Trigonal Zr3Ti3Sn2 from first principles

This crystal was built from Ti3Sn (P63/mmc) by making a 2 + 2 superlattice of Ti and Zr (0001) planes.

How was it computed?
The geometry is from r2SCAN (VASP, 450 eV cutoff) under symmetry constraints. Single-point runs followed with LDA (Quantum ESPRESSO). Values from PBEsol (GPAW) and the machine-learned potential MACE-MPA-0 follow a separate relaxation.

Computing times, on virtual CPUs of a shared Intel Xeon server
Method | k-points | One run
r2SCAN (VASP) | 6×6×3 | not given
PBEsol (GPAW) | 6×6×3 | 3.5 min on 8 CPUs
LDA (Quantum ESPRESSO) | 6×6×3 | not given
MACE-MPA-0 | n/a | under 1 s on 1 CPU
One run is the wall time to compute the 16-atom cell from scratch, at fixed geometry with those k-points, plus any analysis of its bands, orbitals and charges, which differs between methods.

Optical values are for the mean permittivity over polarisations, from direct transitions, broadened by 0.1 eV or more, and lack excitons, local fields and phonons. They have a k-mesh of their own (8×8×4), which can leave them a few per cent off. Free electrons have Gaussian fillings of 0.2 eV here, and an assumed damping of 0.1 eV. In tests on known metals, the reflectance of orange or red light was typically 5 points off, but up to 30 in coloured ones such as copper and gold. In tests on known crystals, the index and extinction at 193 nm were typically 0.1 off, and at times 0.6. The density of states is a broadened average over interpolated bands, and can be 20% or more from the value at the Fermi level itself.

Where are the atoms?
data_Zr3Ti3Sn2
_symmetry_space_group_name_H-M 'P-3m1'
_symmetry_Int_Tables_number 164
_cell_length_a 6.121
_cell_length_b 6.121
_cell_length_c 9.939
_cell_angle_alpha 90
_cell_angle_beta 90
_cell_angle_gamma 120
loop_
_atom_site_label
_atom_site_fract_x
_atom_site_fract_y
_atom_site_fract_z
Zr1 0.1669 0.3338 0.1325
Ti1 0.3279 0.1639 0.3831
Sn1 0.6667 0.3333 0.1374
Sn2 0.3333 0.6667 0.3862

What is known of its stability?
At 0 K, MACE-MPA-0 finds it unstable against strain.

What does the calculation predict?
Formation energy (eV/atom): r2SCAN gives −0.320, PBEsol gives −0.356, MACE-MPA-0 gives −0.302
Volume per atom (Å³): r2SCAN gives 20.16, PBEsol gives 19.43, MACE-MPA-0 gives 20.11
Reflectance at 589 nm (%): r2SCAN gives 53.4, PBEsol gives 53.7
Refractive index at 589 nm: r2SCAN gives 2.96, PBEsol gives 3.04
Extinction coefficient at 193 nm: r2SCAN gives 2.50, PBEsol gives 2.51
Density of states within 0.4 eV of E_F (states/eV per atom): r2SCAN gives 1.03, PBEsol gives 1.10, LDA gives 1.17

It has no band gap in r2SCAN, and the states at the Fermi level are mainly Ti d and Zr d.